Relaxed structures: Ir2Ga9

In Ir2Ga9, one Ga atom in 36 (site 4 of 9) was replaced by Si, Zn or Ge. All runs used one cell of 44 atoms, in which the atoms and the lattice relaxed.

Ir2Ga9 (Pc), relaxed in r2SCAN:
{"group": "Pc", "cell": {"a": 6.44, "b": 6.399, "c": 8.764, "beta": 93.66}, "sites": [["Ga", "2a", 0.035, 0.1679, 0.2988], ["Ga", "2a", 0.1829, 0.4369, 0.1049], ["Ga", "2a", 0.2035, 0.2254, 0.7751], ["Ga", "2a", 0.3771, 0.0274, 0.5405], ["Ga", "2a", 0.4564, 0.3735, 0.3803], ["Ga", "2a", 0.6449, 0.0608, 0.8344], ["Ga", "2a", 0.6648, 0.2513, 0.1148], ["Ga", "2a", 0.8614, 0.4411, 0.8476], ["Ga", "2a", 0.8637, 0.2485, 0.5644], ["Ir", "2a", 0.0073, 0.1155, 0.0027], ["Ir", "2a", 0.5255, 0.3792, 0.6667]]}

Ir2Ga9 (Pc), relaxed in PBEsol:
{"group": "Pc", "cell": {"a": 6.407, "b": 6.381, "c": 8.74, "beta": 93.72}, "sites": [["Ga", "2a", 0.0481, 0.167, 0.298], ["Ga", "2a", 0.1759, 0.4498, 0.096], ["Ga", "2a", 0.2135, 0.2335, 0.7876], ["Ga", "2a", 0.3742, 0.0224, 0.548], ["Ga", "2a", 0.4515, 0.3657, 0.3765], ["Ga", "2a", 0.647, 0.0553, 0.8331], ["Ga", "2a", 0.6647, 0.259, 0.1112], ["Ga", "2a", 0.857, 0.4474, 0.8461], ["Ga", "2a", 0.8627, 0.24, 0.5661], ["Ir", "2a", 0.0033, 0.1197, 0.0021], ["Ir", "2a", 0.5247, 0.376, 0.6656]]}

Si substituting for Ga (site 4 of 9) in Ir2Ga9 (Pc), 1 in 36, relaxed in r2SCAN:
44
Lattice="-6.4301 6.3951 0.02 -6.4321 -6.3972 0.0292 5.8658 -0.0054 8.7005" pbc="T T T"
Ir -6.398 0.732 0.043
Ir -6.365 -5.659 0.076
Ga -10.423 -0.167 0.387
Ga -4.03 -0.155 0.372
Ga -7.35 4.802 0.536
Ga -7.363 -1.604 0.567
Ga -5.261 -3.589 0.886
Ga -5.307 2.784 0.919
Ga -2.191 1.537 1.132
Ga -8.639 1.618 1.061
Ir -3.119 -2.371 1.526
Ir -3.143 3.956 1.473
Ga -5.325 5.004 2.32
Ga -5.335 -1.452 2.371
Ga -6.327 1.073 2.637
Ga 0.174 1.135 2.635
Ga -1.038 -2.865 3.016
Si -2.434 -0.493 2.988
Ga -8.911 -0.396 2.957
Ga -7.534 -2.821 3.075
Ga -3.753 -4.006 3.341
Ga -3.795 2.466 3.349
Ir -0.301 -0.736 4.339
Ir -6.656 -0.734 4.417
Ga -4.278 0.184 4.644
Ga 2.097 0.156 4.699
Ga -1.21 1.61 4.906
Ga -7.65 1.574 4.95
Ga -5.584 -2.791 5.285
Ga -5.632 3.604 5.296
Ga -2.498 -1.63 5.444
Ga -2.497 4.799 5.389
Ir -3.435 -3.986 5.841
Ir -3.442 2.425 5.819
Ga -5.578 1.412 6.743
Ga 0.842 1.436 6.73
Ga -6.604 -1.089 7.005
Ga -0.179 -1.086 6.977
Ga -2.765 0.377 7.264
Ga 3.681 0.395 7.302
Ga -1.383 -3.595 7.429
Ga -1.389 2.803 7.391
Ga -4.046 -2.434 7.715
Ga 2.426 -2.375 7.676

Si substituting for Ga (site 4 of 9) in Ir2Ga9 (Pc), 1 in 36, relaxed in PBEsol:
44
Lattice="-6.4006 6.3746 0.0166 -6.3996 -6.3738 0.0308 5.8387 -0.0102 8.6839" pbc="T T T"
Ir -6.392 0.759 0.03
Ir -6.359 -5.608 0.06
Ga -10.402 -0.137 0.439
Ga -4.035 -0.119 0.437
Ga -7.326 -1.539 0.595
Ga -7.306 4.844 0.572
Ga -5.265 -3.51 0.819
Ga -5.318 2.849 0.846
Ga -8.604 1.664 1.01
Ga -2.184 1.582 1.086
Ir -3.104 -2.343 1.514
Ir -3.131 3.962 1.46
Ga -5.232 4.931 2.439
Ga -5.259 -1.506 2.467
Ga -6.241 1.056 2.613
Ga 0.196 1.111 2.605
Ga -8.852 -0.353 2.935
Ga -1.062 -2.896 3.014
Si -2.419 -0.455 2.967
Ga -7.524 -2.851 3.065
Ga -3.727 -4.037 3.308
Ga -3.779 2.386 3.303
Ir -0.312 -0.756 4.329
Ir -6.643 -0.756 4.401
Ga 2.075 0.124 4.748
Ga -4.273 0.15 4.693
Ga -1.203 1.554 4.915
Ga -7.607 1.523 4.965
Ga -5.587 -2.852 5.209
Ga -5.626 3.529 5.216
Ga -2.484 4.734 5.336
Ga -2.48 -1.672 5.397
Ir -3.421 -3.994 5.824
Ir -3.426 2.398 5.797
Ga -5.502 1.456 6.819
Ga 0.885 1.464 6.804
Ga -6.524 -1.081 6.98
Ga -0.129 -1.083 6.955
Ga -2.743 0.341 7.237
Ga 3.667 0.353 7.271
Ga -1.413 -3.544 7.419
Ga -1.403 2.837 7.367
Ga 2.405 -2.32 7.634
Ga -4.038 -2.373 7.669

Zn substituting for Ga (site 4 of 9) in Ir2Ga9 (Pc), 1 in 36, relaxed in r2SCAN:
44
Lattice="-6.4403 6.3991 -0.0011 -6.4359 -6.3947 0.0035 5.9044 -0.0051 8.7593" pbc="T T T"
Ir -6.412 -5.65 0.009
Ir -6.394 0.75 0.019
Ga -10.511 -0.184 0.351
Ga -4.048 -0.195 0.371
Ga -7.337 -1.568 0.587
Ga -7.367 4.832 0.604
Ga -2.262 1.616 0.949
Ga -5.378 -3.598 0.998
Ga -8.699 1.603 0.954
Ga -5.336 2.797 0.955
Ir -3.167 -2.459 1.435
Ir -3.152 3.978 1.448
Ga -5.141 -1.395 2.535
Ga -5.22 4.919 2.495
Ga -6.52 1.046 2.583
Ga -0.068 1.004 2.581
Ga -8.909 -0.397 2.932
Zn -2.478 -0.345 2.892
Ga -7.443 -2.807 3.004
Ga -1.096 -2.775 3.031
Ga -3.639 -4.022 3.332
Ga -3.53 2.341 3.323
Ir -6.655 -0.735 4.414
Ir -0.19 -0.744 4.426
Ga 2.148 0.188 4.738
Ga -4.286 0.186 4.754
Ga -1.17 1.574 4.946
Ga -7.591 1.612 4.956
Ga -5.599 -2.805 5.326
Ga -2.496 -1.601 5.298
Ga -5.568 3.596 5.3
Ga -2.484 4.782 5.374
Ir -3.403 -3.963 5.836
Ir -3.404 2.429 5.847
Ga -5.538 1.44 6.794
Ga 0.923 1.433 6.812
Ga -6.68 -1.074 7.001
Ga -0.255 -1.074 6.991
Ga -2.738 0.382 7.304
Ga 3.691 0.38 7.29
Ga -1.335 -3.567 7.422
Ga -1.328 2.827 7.42
Ga -3.916 -2.358 7.696
Ga 2.476 -2.4 7.712

Zn substituting for Ga (site 4 of 9) in Ir2Ga9 (Pc), 1 in 36, relaxed in PBEsol:
44
Lattice="-6.3925 6.3865 0.0145 -6.3913 -6.3852 0.0111 5.8462 0.0019 8.7188" pbc="T T T"
Ir -6.394 -5.613 0.014
Ir -6.371 0.778 0.033
Ga -4.038 -0.16 0.49
Ga -10.452 -0.148 0.459
Ga -7.294 -1.514 0.588
Ga -7.323 4.874 0.612
Ga -5.388 -3.484 0.897
Ga -2.229 1.671 0.942
Ga -5.36 2.919 0.859
Ga -8.607 1.657 0.957
Ir -3.149 -2.432 1.42
Ir -3.132 3.998 1.436
Ga -6.266 1.049 2.598
Ga 0.096 1.008 2.575
Ga -5.11 4.851 2.63
Ga -5.028 -1.478 2.686
Ga -8.825 -0.349 2.92
Zn -2.435 -0.309 2.872
Ga -7.448 -2.847 2.983
Ga -1.129 -2.824 3.001
Ga -3.707 -4.097 3.267
Ga -3.646 2.284 3.269
Ir -6.657 -0.773 4.394
Ir -0.248 -0.781 4.389
Ga -4.311 0.159 4.835
Ga 2.074 0.157 4.803
Ga -7.573 1.534 4.946
Ga -1.211 1.497 4.912
Ga -5.655 -2.923 5.233
Ga -2.505 -1.653 5.25
Ga -5.616 3.482 5.214
Ga -2.49 4.72 5.319
Ir -3.406 -3.979 5.797
Ir -3.406 2.402 5.814
Ga -0.144 -1.038 6.947
Ga -6.527 -1.047 6.967
Ga -5.423 1.521 6.952
Ga 1.022 1.507 6.983
Ga 3.678 0.345 7.253
Ga -2.711 0.354 7.281
Ga -1.371 -3.512 7.359
Ga -1.353 2.86 7.351
Ga -3.943 -2.288 7.632
Ga 2.413 -2.315 7.632

Ge substituting for Ga (site 4 of 9) in Ir2Ga9 (Pc), 1 in 36, relaxed in r2SCAN:
44
Lattice="-6.4391 6.3998 0.0166 -6.4419 -6.4025 0.0153 5.8863 0.0022 8.7229" pbc="T T T"
Ir -6.408 0.731 0.033
Ir -6.381 -5.67 0.068
Ga -4.041 -0.169 0.341
Ga -10.442 -0.173 0.383
Ga -7.37 4.795 0.529
Ga -7.378 -1.604 0.553
Ga -5.287 -3.598 0.889
Ga -5.31 2.774 0.919
Ga -8.651 1.614 1.047
Ga -2.197 1.579 1.063
Ir -3.141 -2.404 1.489
Ir -3.151 3.958 1.47
Ga -5.342 4.997 2.325
Ga -5.344 -1.45 2.355
Ga -6.34 1.077 2.637
Ga 0.185 1.13 2.652
Ga -8.918 -0.401 2.947
Ga -1.061 -2.849 3.026
Ge -2.481 -0.408 2.968
Ga -7.549 -2.827 3.065
Ga -3.746 -4.004 3.338
Ga -3.803 2.479 3.36
Ir -6.661 -0.744 4.408
Ir -0.254 -0.735 4.376
Ga -4.313 0.188 4.717
Ga 2.125 0.16 4.713
Ga -1.191 1.612 4.925
Ga -7.642 1.571 4.956
Ga -5.573 -2.789 5.28
Ga -5.626 3.596 5.293
Ga -2.483 4.8 5.401
Ga -2.473 -1.628 5.45
Ir -3.423 -3.983 5.843
Ir -3.432 2.426 5.829
Ga 0.855 1.445 6.737
Ga -5.56 1.45 6.803
Ga -6.601 -1.076 7.001
Ga -0.148 -1.084 6.992
Ga -2.749 0.378 7.282
Ga 3.703 0.389 7.298
Ga -1.376 -3.587 7.429
Ga -1.376 2.812 7.405
Ga -4.047 -2.417 7.71
Ga 2.432 -2.38 7.682

Ge substituting for Ga (site 4 of 9) in Ir2Ga9 (Pc), 1 in 36, relaxed in PBEsol:
44
Lattice="-6.4093 6.3808 0.0128 -6.4087 -6.3802 0.0164 5.8593 -0.0027 8.7061" pbc="T T T"
Ir -6.4 0.756 0.023
Ir -6.376 -5.621 0.051
Ga -10.42 -0.141 0.432
Ga -4.044 -0.137 0.402
Ga -7.34 -1.542 0.582
Ga -7.326 4.837 0.562
Ga -5.296 -3.518 0.823
Ga -5.323 2.844 0.843
Ga -2.196 1.625 1.012
Ga -8.613 1.656 1.003
Ir -3.127 -2.377 1.476
Ir -3.141 3.968 1.457
Ga -5.25 4.93 2.439
Ga -5.267 -1.502 2.45
Ga -6.243 1.062 2.614
Ga 0.2 1.108 2.619
Ga -8.859 -0.361 2.928
Ge -2.462 -0.37 2.947
Ga -1.081 -2.878 3.019
Ga -7.54 -2.859 3.057
Ga -3.723 -4.035 3.305
Ga -3.791 2.406 3.316
Ir -6.649 -0.765 4.392
Ir -0.266 -0.756 4.366
Ga 2.101 0.131 4.761
Ga -4.308 0.152 4.763
Ga -1.178 1.555 4.943
Ga -7.601 1.521 4.962
Ga -5.577 -2.852 5.203
Ga -5.623 3.52 5.217
Ga -2.473 4.737 5.349
Ga -2.457 -1.667 5.398
Ir -3.407 -3.991 5.824
Ir -3.414 2.399 5.807
Ga 0.904 1.478 6.82
Ga -5.48 1.486 6.872
Ga -6.519 -1.069 6.976
Ga -0.105 -1.077 6.969
Ga -2.726 0.343 7.255
Ga 3.693 0.349 7.266
Ga -1.39 -3.538 7.407
Ga -1.39 2.845 7.383
Ga 2.415 -2.331 7.642
Ga -4.031 -2.358 7.664
